Monoclinic Cs2KInBr2Cl2 from first principles

This crystal was built from Cs2KInBr4 (P2/m) by replacing 50% of the Br by Cl in an ordered pattern.

Method
Structure relaxed by r2SCAN in our DFT code. Also run on that structure: the hybrid HSE06 (VASP). Relaxed separately: PBEsol (our DFT code).

Computing times, on virtual CPUs of a shared AMD EPYC server
Method | k-points | One run
r2SCAN (our DFT code) | 3×5×3 | 43 s on 1 CPU
PBEsol (our DFT code) | 3×5×3 | 23 s on 1 CPU
revTPSS (VASP) | 3×5×3 | not given
HSE06 (VASP) | 2×3×2 | not given
DSH+SOC (our DFT code) | 2×3×2 | 4.3 min on 2 CPUs
One run is the wall time to compute the 8-atom cell from scratch, at fixed geometry with those k-points, plus any analysis of its bands, orbitals and charges, which differs between methods. One run of DSH+SOC (our DFT code) leaves out the run for its permittivity.

A machine-learned potential finds that this structure, once disturbed, distorts and gains at least 5 meV per atom. The formation energy's elemental references include the Br2 molecule.

Structure
The crystal is monoclinic (P2/m). Its primitive cell in fractional coordinates:
a, b, c = 8.356, 4.823, 8.359 Å; α, β, γ = 90°, 109.25°, 90°
K 0 0.5 0.5
Br 0.2391 0 0.7197
Br 0.7609 0 0.2803
Cl 0.254 0.5 0.2727
Cl 0.746 0.5 0.7273
In 0.5 0 0.5
Cs 0 0 0
Cs 0.5 0.5 0

Properties
Band gap (eV): r2SCAN gives 3.48, HSE06 gives 4.02, PBEsol gives 3.02
Formation energy (eV/atom): r2SCAN gives −1.823, PBEsol gives −1.623
Volume per atom (Å³): r2SCAN gives 39.75, PBEsol gives 38.02
Bulk modulus (GPa): PBEsol gives 16
Harmonic-mean electron mass (m_e): r2SCAN gives 0.702, PBEsol gives 0.647

In r2SCAN the gap is indirect; the valence edge is mainly In s, Cl p and Br p; the conduction edge is mainly In p. HLE16 in the program VASP disagrees on the harmonic-mean electron mass, giving 1.065 m_e. The hybrid DSH+SOC in our DFT code disagrees on the band gap, giving 5.40 eV.

Stability
At 0 K, r2SCAN finds it unstable, with imaginary vibration at the zone centre (down to 31i cm⁻¹).